Relaxed structures: PbSnSe2

A uniaxial stress strained PbSnSe2 along [11-20]. Positive strain is tensile. Indices refer to the conventional cell of the ordered crystal (R-3m). On the cubic axes of the simpler crystal in which Sn and Pb aren't told apart, [11-20] is of the type <110>. The atoms and the rest of the lattice relaxed, so that the only stress is the imposed one.

PbSnSe2 (R-3m), relaxed in r2SCAN+rVV10 (our DFT code):
{"group": "R-3m", "cell": {"a": 4.287, "c": 21.014}, "sites": [["Pb", "3a", 0, 0, 0], ["Se", "6c", 0, 0, 0.2473], ["Sn", "3b", 0, 0, 0.5]]}

PbSnSe2 (R-3m), relaxed in PBEsol (SIESTA):
{"group": "R-3m", "cell": {"a": 4.283, "c": 20.983}, "sites": [["Pb", "3a", 0, 0, 0], ["Se", "6c", 0, 0, 0.2475], ["Sn", "3b", 0, 0, 0.5]]}

PbSnSe2 (R-3m), +1.2% uniaxial strain along [11-20], relaxed in r2SCAN (our DFT code):
{"group": "C2/m", "cell": {"a": 7.45, "b": 4.365, "c": 7.455, "beta": 109.8}, "sites": [["Pb", "2a", 0, 0, 0], ["Se", "4i", 0.2475, 0, 0.7421], ["Sn", "2d", 0, 0.5, 0.5]]}

PbSnSe2 (R-3m), +1.2% uniaxial strain along [11-20], relaxed in PBE (GPAW):
{"group": "C2/m", "cell": {"a": 7.485, "b": 4.385, "c": 7.492, "beta": 109.78}, "sites": [["Pb", "2a", 0, 0, 0], ["Se", "4i", 0.2475, 0, 0.7422], ["Sn", "2d", 0, 0.5, 0.5]]}

PbSnSe2 (R-3m), +1.2% uniaxial strain along [11-20], relaxed in PBEsol (SIESTA):
{"group": "C2/m", "cell": {"a": 7.397, "b": 4.334, "c": 7.399, "beta": 109.83}, "sites": [["Pb", "2a", 0, 0, 0], ["Se", "4i", 0.2476, 0, 0.7425], ["Sn", "2d", 0, 0.5, 0.5]]}

PbSnSe2 (R-3m), +2.4% uniaxial strain along [11-20], relaxed in r2SCAN (our DFT code):
{"group": "C2/m", "cell": {"a": 7.431, "b": 4.417, "c": 7.436, "beta": 110.12}, "sites": [["Pb", "2a", 0, 0, 0], ["Se", "4i", 0.2476, 0, 0.7421], ["Sn", "2d", 0, 0.5, 0.5]]}

PbSnSe2 (R-3m), +2.4% uniaxial strain along [11-20], relaxed in PBE (GPAW):
{"group": "C2/m", "cell": {"a": 7.466, "b": 4.437, "c": 7.473, "beta": 110.1}, "sites": [["Pb", "2a", 0, 0, 0], ["Se", "4i", 0.2476, 0, 0.7422], ["Sn", "2d", 0, 0.5, 0.5]]}

PbSnSe2 (R-3m), +2.4% uniaxial strain along [11-20], relaxed in PBEsol (SIESTA):
{"group": "C2/m", "cell": {"a": 7.377, "b": 4.385, "c": 7.379, "beta": 110.17}, "sites": [["Pb", "2a", 0, 0, 0], ["Se", "4i", 0.2477, 0, 0.7425], ["Sn", "2d", 0, 0.5, 0.5]]}

PbSnSe2 (R-3m), +3.6% uniaxial strain along [11-20], relaxed in r2SCAN (our DFT code):
{"group": "C2/m", "cell": {"a": 7.412, "b": 4.468, "c": 7.416, "beta": 110.43}, "sites": [["Pb", "2a", 0, 0, 0], ["Se", "4i", 0.2478, 0, 0.7422], ["Sn", "2d", 0, 0.5, 0.5]]}

PbSnSe2 (R-3m), +3.6% uniaxial strain along [11-20], relaxed in PBE (GPAW):
{"group": "C2/m", "cell": {"a": 7.446, "b": 4.489, "c": 7.454, "beta": 110.4}, "sites": [["Pb", "2a", 0, 0, 0], ["Se", "4i", 0.2478, 0, 0.7423], ["Sn", "2d", 0, 0.5, 0.5]]}

PbSnSe2 (R-3m), +3.6% uniaxial strain along [11-20], relaxed in r2SCAN+rVV10 (our DFT code):
{"group": "C2/m", "cell": {"a": 7.365, "b": 4.441, "c": 7.372, "beta": 110.5}, "sites": [["Pb", "2a", 0, 0, 0], ["Se", "4i", 0.2477, 0, 0.7422], ["Sn", "2d", 0, 0.5, 0.5]]}

PbSnSe2 (R-3m), +3.6% uniaxial strain along [11-20], relaxed in PBEsol (SIESTA):
{"group": "C2/m", "cell": {"a": 7.356, "b": 4.437, "c": 7.359, "beta": 110.51}, "sites": [["Pb", "2a", 0, 0, 0], ["Se", "4i", 0.2478, 0, 0.7426], ["Sn", "2d", 0, 0.5, 0.5]]}

PbSnSe2 (R-3m), +3.6% uniaxial strain along [11-20], other dimensions held, relaxed in r2SCAN (our DFT code):
{"group": "C2/m", "cell": {"a": 7.471, "b": 4.468, "c": 7.473, "beta": 109.47}, "sites": [["Pb", "2a", 0, 0, 0], ["Se", "4i", 0.2477, 0, 0.7424], ["Sn", "2d", 0, 0.5, 0.5]]}

PbSnSe2 (R-3m), +3.6% uniaxial strain along [11-20], other dimensions held, relaxed in PBE (GPAW):
{"group": "C2/m", "cell": {"a": 7.506, "b": 4.489, "c": 7.51, "beta": 109.46}, "sites": [["Pb", "2a", 0, 0, 0], ["Se", "4i", 0.2477, 0, 0.7424], ["Sn", "2d", 0, 0.5, 0.5]]}

PbSnSe2 (R-3m), +3.6% uniaxial strain along [11-20], other dimensions held, relaxed in PBEsol (SIESTA):
{"group": "C2/m", "cell": {"a": 7.417, "b": 4.437, "c": 7.419, "beta": 109.47}, "sites": [["Pb", "2a", 0, 0, 0], ["Se", "4i", 0.2477, 0, 0.7428], ["Sn", "2d", 0, 0.5, 0.5]]}
